Relaxed structures: NbIr3

In NbIr3, a fraction x of the Ir atoms was replaced by Pt. Every composition used one cell of 8 atoms with 6 of these sites, and the atoms and the lattice relaxed.

NbIr2Pt (P4/mmm), relaxed in r2SCAN (our DFT code):
{"group": "P4/mmm", "cell": {"a": 3.955, "c": 3.853}, "sites": [["Ir", "2e", 0, 0.5, 0.5], ["Nb", "1a", 0, 0, 0], ["Pt", "1c", 0.5, 0.5, 0]]}

NbIr2Pt (P4/mmm), relaxed in PBEsol (our DFT code):
{"group": "P4/mmm", "cell": {"a": 3.933, "c": 3.839}, "sites": [["Ir", "2e", 0, 0.5, 0.5], ["Nb", "1a", 0, 0, 0], ["Pt", "1c", 0.5, 0.5, 0]]}

NbIr2Pt (P4/mmm), relaxed in AM05 (VASP):
{"group": "P4/mmm", "cell": {"a": 3.932, "c": 3.837}, "sites": [["Ir", "2e", 0, 0.5, 0.5], ["Nb", "1a", 0, 0, 0], ["Pt", "1c", 0.5, 0.5, 0]]}

NbIr2Pt (P4/mmm), relaxed in HSE06 (our DFT code):
{"group": "P4/mmm", "cell": {"a": 3.941, "c": 3.826}, "sites": [["Ir", "2e", 0, 0.5, 0.5], ["Nb", "1a", 0, 0, 0], ["Pt", "1c", 0.5, 0.5, 0]]}

NbIr2Pt (P4/mmm), relaxed in HISS (our DFT code):
{"group": "P4/mmm", "cell": {"a": 3.93, "c": 3.81}, "sites": [["Ir", "2e", 0, 0.5, 0.5], ["Nb", "1a", 0, 0, 0], ["Pt", "1c", 0.5, 0.5, 0]]}

Nb2Ir3Pt3 (Fmmm), relaxed in PBEsol (our DFT code):
{"group": "Fmmm", "cell": {"a": 7.732, "b": 7.837, "c": 7.917}, "sites": [["Ir", "4b", 0, 0, 0.5], ["Ir", "8c", 0, 0.25, 0.25], ["Nb", "8d", 0.25, 0, 0.25], ["Pt", "4a", 0, 0, 0], ["Pt", "8e", 0.25, 0.25, 0]]}

Nb2Ir3Pt3 (Fmmm), relaxed in AM05 (VASP):
{"group": "Fmmm", "cell": {"a": 7.727, "b": 7.833, "c": 7.912}, "sites": [["Ir", "4b", 0, 0, 0.5], ["Ir", "8c", 0, 0.25, 0.25], ["Nb", "8d", 0.25, 0, 0.25], ["Pt", "4a", 0, 0, 0], ["Pt", "8e", 0.25, 0.25, 0]]}

Nb2Ir3Pt3 (Fmmm), relaxed in r2SCAN+D3(BJ)-ATM (our DFT code):
{"group": "Fmmm", "cell": {"a": 7.749, "b": 7.864, "c": 7.946}, "sites": [["Ir", "4b", 0, 0, 0.5], ["Ir", "8c", 0, 0.25, 0.25], ["Nb", "8d", 0.25, 0, 0.25], ["Pt", "4a", 0, 0, 0], ["Pt", "8e", 0.25, 0.25, 0]]}

Nb2Ir3Pt3 (Fmmm), relaxed in r2SCAN-L (VASP):
{"group": "Fmmm", "cell": {"a": 7.813, "b": 7.929, "c": 8.009}, "sites": [["Ir", "4b", 0, 0, 0.5], ["Ir", "8c", 0, 0.25, 0.25], ["Nb", "8d", 0.25, 0, 0.25], ["Pt", "4a", 0, 0, 0], ["Pt", "8e", 0.25, 0.25, 0]]}

Nb2Ir3Pt3 (Fmmm), relaxed in HSE06 (our DFT code):
{"group": "Fmmm", "cell": {"a": 7.725, "b": 7.847, "c": 7.925}, "sites": [["Ir", "4b", 0, 0, 0.5], ["Ir", "8c", 0, 0.25, 0.25], ["Nb", "8d", 0.25, 0, 0.25], ["Pt", "4a", 0, 0, 0], ["Pt", "8e", 0.25, 0.25, 0]]}

Nb2Ir3Pt3 (Fmmm), relaxed in HISS (our DFT code):
{"group": "Fmmm", "cell": {"a": 7.699, "b": 7.828, "c": 7.896}, "sites": [["Ir", "4b", 0, 0, 0.5], ["Ir", "8c", 0, 0.25, 0.25], ["Nb", "8d", 0.25, 0, 0.25], ["Pt", "4a", 0, 0, 0], ["Pt", "8e", 0.25, 0.25, 0]]}

Nb2IrPt5 (I4/mmm), relaxed in PBEsol (our DFT code):
{"group": "I4/mmm", "cell": {"a": 5.541, "c": 7.963}, "sites": [["Ir", "2b", 0, 0, 0.5], ["Nb", "4c", 0, 0.5, 0], ["Pt", "2a", 0, 0, 0], ["Pt", "8f", 0.25, 0.25, 0.25]]}

Nb2IrPt5 (I4/mmm), relaxed in AM05 (VASP):
{"group": "I4/mmm", "cell": {"a": 5.537, "c": 7.956}, "sites": [["Ir", "2b", 0, 0, 0.5], ["Nb", "4c", 0, 0.5, 0], ["Pt", "2a", 0, 0, 0], ["Pt", "8f", 0.25, 0.25, 0.25]]}

Nb2IrPt5 (I4/mmm), relaxed in HSE06 (our DFT code):
{"group": "I4/mmm", "cell": {"a": 5.542, "c": 7.996}, "sites": [["Ir", "2b", 0, 0, 0.5], ["Nb", "4c", 0, 0.5, 0], ["Pt", "2a", 0, 0, 0], ["Pt", "8f", 0.25, 0.25, 0.25]]}

Nb2IrPt5 (I4/mmm), relaxed in HISS (our DFT code):
{"group": "I4/mmm", "cell": {"a": 5.522, "c": 7.985}, "sites": [["Ir", "2b", 0, 0, 0.5], ["Nb", "4c", 0, 0.5, 0], ["Pt", "2a", 0, 0, 0], ["Pt", "8f", 0.25, 0.25, 0.25]]}

NbPt3 (Pm-3m), relaxed in AM05 (VASP):
{"group": "Pm-3m", "cell": {"a": 3.947}, "sites": [["Nb", "1a", 0, 0, 0], ["Pt", "3c", 0, 0.5, 0.5]]}

NbPt3 (Pm-3m), relaxed in r2SCAN+D3(BJ)-ATM (our DFT code):
{"group": "Pm-3m", "cell": {"a": 3.965}, "sites": [["Nb", "1a", 0, 0, 0], ["Pt", "3c", 0, 0.5, 0.5]]}

NbPt3 (Pm-3m), relaxed in HISS (our DFT code):
{"group": "Pm-3m", "cell": {"a": 3.948}, "sites": [["Nb", "1a", 0, 0, 0], ["Pt", "3c", 0, 0.5, 0.5]]}
